Relaxed structures: Sr2SnO4

In Sr2SnO4, one Sr atom in 8 was replaced by Cd or Pb. All runs used one cell of 28 atoms, in which the atoms and the lattice relaxed.

Sr2SnO4 (P42/ncm), relaxed in N12 (VASP):
{"group": "P4_2/ncm", "origin": 2, "cell": {"a": 5.78, "c": 12.337}, "sites": [["O", "4a", 0.25, 0.75, 0], ["O", "4e", 0.25, 0.25, 0.0295], ["O", "8i", 0.0436, 0.0436, 0.8366], ["Sn", "4d", 0, 0, 0], ["Sr", "8i", 0.0147, 0.0147, 0.3532]]}

Sr2SnO4 (P42/ncm), relaxed in WC (SIESTA):
{"group": "P4_2/ncm", "origin": 2, "cell": {"a": 5.84, "c": 12.353}, "sites": [["O", "4a", 0.25, 0.75, 0], ["O", "4e", 0.25, 0.25, 0.0338], ["O", "8i", 0.0478, 0.0478, 0.8352], ["Sn", "4d", 0, 0, 0], ["Sr", "8i", 0.0161, 0.0161, 0.354]]}

Cd substituting for Sr in Sr2SnO4 (P42/ncm), 1 in 8, relaxed in HSE06 (VASP):
28
Lattice="5.7494 -0.0265 0.0065 -0.0265 5.7494 0.0065 0.0138 0.0138 12.464" pbc="T T T"
O 1.17 4.058 1.034
O 4.531 1.643 1.089
Sr 1.353 1.505 1.247
Sr 4.367 4.215 1.253
O 2.842 5.73 2.74
Sn 4.299 1.411 3.097
O 2.854 2.861 3.098
Sn 1.419 4.307 3.096
O 5.722 5.715 3.104
O 5.737 2.849 3.444
Sr 1.486 1.365 4.954
Sr 4.227 4.347 4.96
O 4.072 1.184 5.112
O 1.645 4.533 5.131
O 1.211 1.712 7.358
O 4.573 4.072 7.364
Sr 4.329 1.441 7.493
Sr 1.339 4.227 7.536
O 2.735 5.623 8.989
O 5.538 0.234 9.343
O 3.122 2.65 9.343
Sn 1.454 1.45 9.386
Sn 4.311 4.315 9.392
O 0.306 3.194 9.874
Sr 4.258 1.37 11.201
Cd 1.604 4.492 11.298
O 1.638 1.036 11.375
O 3.897 4.499 11.382

Cd substituting for Sr in Sr2SnO4 (P42/ncm), 1 in 8, relaxed in PBEsol (VASP):
28
Lattice="5.7601 -0.0302 0.0079 -0.0302 5.7601 0.0079 0.0169 0.0169 12.3991" pbc="T T T"
O 1.14 4.036 1.024
O 4.558 1.663 1.071
Sr 1.346 1.513 1.245
Sr 4.378 4.211 1.253
O 2.843 5.738 2.68
Sn 4.305 1.41 3.082
O 2.857 2.863 3.086
Sn 1.419 4.314 3.084
O 5.728 5.722 3.094
O 5.745 2.85 3.474
Sr 1.495 1.361 4.929
Sr 4.226 4.36 4.936
O 4.055 1.16 5.099
O 1.666 4.561 5.122
O 1.199 1.732 7.303
O 4.597 4.064 7.311
Sr 4.346 1.451 7.45
Sr 1.336 4.231 7.5
O 2.749 5.644 8.906
O 5.544 0.245 9.29
Sn 1.46 1.454 9.337
O 3.14 2.649 9.29
Sn 4.319 4.325 9.345
O 0.317 3.212 9.85
Sr 4.26 1.365 11.142
Cd 1.606 4.501 11.25
O 1.658 1.028 11.332
O 3.893 4.523 11.34

Cd substituting for Sr in Sr2SnO4 (P42/ncm), 1 in 8, relaxed in r2SCAN (VASP):
28
Lattice="5.7482 -0.0245 0.0073 -0.0245 5.7482 0.0073 0.0154 0.0154 12.5285" pbc="T T T"
O 1.184 4.07 1.036
O 4.516 1.63 1.092
Sr 1.363 1.498 1.253
Sr 4.36 4.225 1.261
O 2.843 5.73 2.775
Sn 4.299 1.413 3.113
O 2.855 2.861 3.115
Sn 1.42 4.306 3.112
O 5.723 5.717 3.122
O 5.737 2.85 3.444
Sr 1.477 1.375 4.979
Sr 4.236 4.339 4.987
O 4.086 1.2 5.142
O 1.63 4.517 5.162
O 1.224 1.7 7.392
O 4.562 4.086 7.399
Sr 4.32 1.434 7.53
Sr 1.347 4.234 7.575
O 2.734 5.62 9.057
O 5.538 0.238 9.389
Sn 1.455 1.452 9.437
O 3.124 2.651 9.389
Sn 4.314 4.317 9.444
O 0.308 3.194 9.916
Sr 4.271 1.385 11.262
O 1.628 1.049 11.439
Cd 1.605 4.491 11.352
O 3.911 4.49 11.447

Cd substituting for Sr in Sr2SnO4 (P42/ncm), 1 in 8, relaxed in N12 (VASP):
28
Lattice="5.7444 -0.0292 0.0059 -0.0292 5.7444 0.0059 0.0125 0.0125 12.3497" pbc="T T T"
O 1.137 4.024 1.021
O 4.547 1.66 1.07
Sr 1.338 1.511 1.238
Sr 4.368 4.196 1.244
O 2.831 5.717 2.675
Sn 4.288 1.401 3.068
O 2.842 2.849 3.071
Sn 1.41 4.297 3.07
O 5.706 5.7 3.077
O 5.724 2.837 3.449
Sr 1.49 1.35 4.908
Sr 4.208 4.348 4.914
O 4.04 1.153 5.073
O 1.661 4.548 5.094
O 1.194 1.725 7.277
O 4.583 4.052 7.282
Sr 4.336 1.449 7.42
Sr 1.328 4.215 7.467
O 2.735 5.622 8.878
O 5.529 0.243 9.253
Sn 1.455 1.45 9.298
O 3.13 2.642 9.253
Sn 4.307 4.313 9.304
O 0.313 3.2 9.795
Sr 4.243 1.356 11.097
Cd 1.608 4.494 11.204
O 1.659 1.034 11.283
O 3.892 4.516 11.289

Cd substituting for Sr in Sr2SnO4 (P42/ncm), 1 in 8, relaxed in WC (SIESTA):
28
Lattice="5.7993 -0.0336 0.0106 -0.0336 5.7993 0.0106 0.0228 0.0228 12.3837" pbc="T T T"
O 1.124 4.041 1.013
O 4.614 1.697 1.062
Sr 1.345 1.533 1.254
Sr 4.416 4.227 1.265
O 2.861 5.777 2.629
Sn 4.334 1.417 3.081
O 2.875 2.881 3.087
Sn 1.428 4.345 3.081
O 5.764 5.758 3.097
O 5.783 2.866 3.519
Sr 1.514 1.361 4.916
Sr 4.244 4.397 4.927
O 4.056 1.14 5.105
O 1.698 4.614 5.13
O 1.192 1.763 7.282
O 4.646 4.075 7.293
Sr 4.385 1.468 7.445
Sr 1.34 4.256 7.501
O 2.772 5.689 8.869
O 5.573 0.261 9.281
Sn 1.471 1.468 9.329
O 3.177 2.657 9.281
Sn 4.351 4.354 9.339
O 0.334 3.251 9.863
Sr 4.279 1.362 11.131
Cd 1.629 4.546 11.232
O 1.692 1.024 11.335
O 3.907 4.575 11.345

Pb substituting for Sr in Sr2SnO4 (P42/ncm), 1 in 8, relaxed in HSE06 (VASP):
28
Lattice="5.7874 0.0017 0.0225 0.0017 5.7874 0.0225 0.0477 0.0477 12.5066" pbc="T T T"
O 4.595 1.702 1.115
O 1.27 4.163 1.147
Sr 1.391 1.558 1.312
Sr 4.453 4.286 1.334
O 2.925 0.032 2.804
O 0.035 0.034 3.121
Sn 4.368 1.476 3.149
O 2.928 2.93 3.143
Sn 1.485 4.378 3.182
O 0.033 2.926 3.45
Sr 1.549 1.402 4.989
Sr 4.297 4.444 5.012
O 4.14 1.247 5.167
O 1.699 4.592 5.197
O 1.255 1.694 7.347
O 4.588 4.15 7.37
Sr 4.432 1.54 7.57
Sr 1.384 4.277 7.6
O 2.887 5.779 9.061
O 5.739 0.067 9.37
Sn 1.459 1.462 9.376
O 2.96 2.846 9.37
Sn 4.357 4.354 9.398
O 5.765 2.872 9.682
Sr 4.313 1.42 11.214
O 1.702 1.152 11.42
Pb 1.658 4.551 11.359
O 4.047 4.596 11.442

Pb substituting for Sr in Sr2SnO4 (P42/ncm), 1 in 8, relaxed in PBEsol (VASP):
28
Lattice="5.8011 -0.0006 0.0178 -0.0006 5.8011 0.0178 0.0379 0.0379 12.4162" pbc="T T T"
O 4.621 1.72 1.087
O 1.229 4.13 1.118
Sr 1.381 1.561 1.301
Sr 4.461 4.281 1.318
O 2.924 0.023 2.733
O 0.029 0.027 3.097
Sn 4.371 1.471 3.121
O 2.927 2.929 3.115
Sn 1.48 4.381 3.156
O 0.025 2.925 3.47
Sr 1.554 1.391 4.947
Sr 4.292 4.455 4.965
O 4.119 1.218 5.141
O 1.721 4.622 5.174
O 1.232 1.717 7.278
O 4.617 4.132 7.296
Sr 4.446 1.545 7.511
Sr 1.374 4.275 7.544
O 2.887 5.788 8.95
O 5.743 0.073 9.295
Sn 1.461 1.462 9.309
O 2.974 2.842 9.295
Sn 4.362 4.361 9.327
O 5.786 2.885 9.649
Sr 4.308 1.407 11.13
Pb 1.642 4.542 11.258
O 1.718 1.158 11.353
O 4.058 4.618 11.371

Pb substituting for Sr in Sr2SnO4 (P42/ncm), 1 in 8, relaxed in r2SCAN (VASP):
28
Lattice="5.7854 0.0012 0.0208 0.0012 5.7854 0.0208 0.0437 0.0437 12.5701" pbc="T T T"
O 4.574 1.682 1.114
O 1.28 4.172 1.149
Sr 1.399 1.545 1.315
Sr 4.439 4.292 1.336
O 2.921 0.029 2.839
O 0.033 0.031 3.136
Sn 4.365 1.473 3.163
O 2.924 2.926 3.157
Sn 1.481 4.373 3.197
O 0.03 2.922 3.445
Sr 1.537 1.409 5.013
Sr 4.302 4.43 5.033
O 4.154 1.262 5.195
O 1.679 4.571 5.226
O 1.268 1.675 7.381
O 4.569 4.162 7.402
Sr 4.419 1.527 7.604
Sr 1.39 4.282 7.636
O 2.883 5.776 9.121
O 5.734 0.069 9.416
Sn 1.458 1.46 9.424
O 2.961 2.842 9.416
Sn 4.354 4.352 9.445
O 5.771 2.878 9.712
Sr 4.316 1.424 11.27
Pb 1.641 4.533 11.414
O 1.683 1.166 11.48
O 4.059 4.576 11.501

Pb substituting for Sr in Sr2SnO4 (P42/ncm), 1 in 8, relaxed in N12 (VASP):
28
Lattice="5.786 0.0009 0.0172 0.0009 5.786 0.0172 0.0367 0.0367 12.369" pbc="T T T"
O 4.615 1.722 1.087
O 1.225 4.118 1.122
Sr 1.376 1.562 1.296
Sr 4.456 4.27 1.313
O 2.921 0.028 2.729
O 0.035 0.033 3.087
Sn 4.364 1.472 3.11
O 2.926 2.929 3.104
Sn 1.482 4.374 3.144
O 0.03 2.922 3.453
Sr 1.555 1.388 4.93
Sr 4.282 4.449 4.948
O 4.107 1.214 5.116
O 1.725 4.617 5.149
O 1.22 1.714 7.254
O 4.608 4.114 7.271
Sr 4.436 1.543 7.482
Sr 1.368 4.261 7.512
O 2.88 5.773 8.919
O 5.729 0.061 9.257
Sn 1.451 1.453 9.272
O 2.953 2.836 9.257
Sn 4.346 4.344 9.289
O 5.756 2.863 9.603
Sr 4.29 1.398 11.087
Pb 1.634 4.527 11.217
O 1.715 1.152 11.304
O 4.045 4.608 11.321

Pb substituting for Sr in Sr2SnO4 (P42/ncm), 1 in 8, relaxed in WC (SIESTA):
28
Lattice="5.8459 -0.0033 0.012 -0.0033 5.8459 0.012 0.0259 0.0259 12.39" pbc="T T T"
O 4.673 1.749 1.069
O 1.189 4.113 1.101
Sr 1.374 1.573 1.303
Sr 4.494 4.295 1.315
O 2.937 0.012 2.676
O 0.02 0.017 3.091
Sn 4.396 1.471 3.11
O 2.939 2.941 3.103
Sn 1.48 4.404 3.145
O 0.014 2.939 3.516
Sr 1.569 1.384 4.924
Sr 4.305 4.49 4.936
O 4.114 1.19 5.139
O 1.754 4.679 5.171
O 1.208 1.754 7.248
O 4.675 4.129 7.26
Sr 4.486 1.561 7.496
Sr 1.368 4.292 7.524
O 2.9 5.825 8.881
O 5.775 0.079 9.265
Sn 1.469 1.469 9.286
O 3.004 2.85 9.265
Sn 4.39 4.39 9.298
O 5.838 2.913 9.672
Sr 4.321 1.397 11.097
Pb 1.634 4.558 11.203
O 1.751 1.164 11.339
O 4.085 4.673 11.351
